LuAu2B2C (I4/mmm)

This crystal was derived from LuNi2B2C (I4/mmm) by replacing Ni by Au.

Structure relaxed by PBEsol in the program VASP. Relaxed separately: the machine-learned potential PET-OMat-S.

Computing times, on virtual CPUs of a shared server
Method | k-points | One run
PBEsol (VASP) | 10×10×10 | 2.6 min on 1 CPU
MS2 (VASP) | 10×10×10 | 4.1 min on 4 CPUs
PET-OMat-S | n/a | under 1 s on 1 CPU
One run is the wall time to compute the 6-atom cell from scratch, at fixed geometry with those k-points, plus any analysis of its bands, orbitals and charges, which differs between methods.

A machine-learned potential finds that this structure, once disturbed, distorts and gains at least 139 meV per atom. The formation energy's elemental references include diamond-cubic C. The plasma energy is the unscreened one, from the bands' slopes on the Fermi surface, which was sampled on a fine grid of its own, and not on the k-mesh. It is not the plasmon's energy, which is shifted by transitions between bands. Among metals that have been measured, Drude fits to optical data mostly come within 10% of such values for simple and noble metals. They are up to about 40% lower for transition metals and their compounds, and lower still for strongly correlated ones. The mean over directions is a root mean square. Spin-orbit coupling can matter with Au: in tests on metals with 5d elements, it lowered the plasma energy by 5% typically and 17% at most. The product ρλ of resistivity and mean free path follows from the Fermi surface alone, which was sampled on a fine grid of its own, and not on the k-mesh. It assumes one mean free path λ for all electrons, and gives neither ρ nor λ by itself. The smaller it is, the less resistivity a thin film's or wire's surfaces add. As a guide to real films it is rough: among metals that have been measured, fits to resistivity against thickness match it for some, and are larger for most, at times tenfold. The mean over directions is a harmonic one. Spin-orbit coupling can matter with Au: in tests on W and Pt, it raised ρλ by 10 to 25%.

The crystal is tetragonal (I4/mmm). Its primitive cell in extended XYZ format, in Å:
6
Lattice="0 -3.771 0 -3.771 0 0 1.8855 -1.8855 -5.6248" pbc="T T T"
B -1.885 -1.885 -1.45
B 0 -3.771 -4.174
C -1.885 -1.885 0
Au -1.885 -3.771 -2.812
Au 0 -1.885 -2.812
Lu 0 0 0

At 0 K, PET-OMat-S finds it unstable, with imaginary vibration at the zone centre (down to 71i cm⁻¹).

Method | Formation energy (eV/atom) | Volume per atom (Å³) | Drude plasma energy (mean over directions), in eV | Resistivity times mean free path, ρλ (mean over directions), in 10⁻¹⁶ Ω m²
PBEsol | −0.106 | 13.33 | 5.06 | 15.4
PET-OMat-S | −0.084 | 13.70 | n/a | n/a

It has no band gap in PBEsol.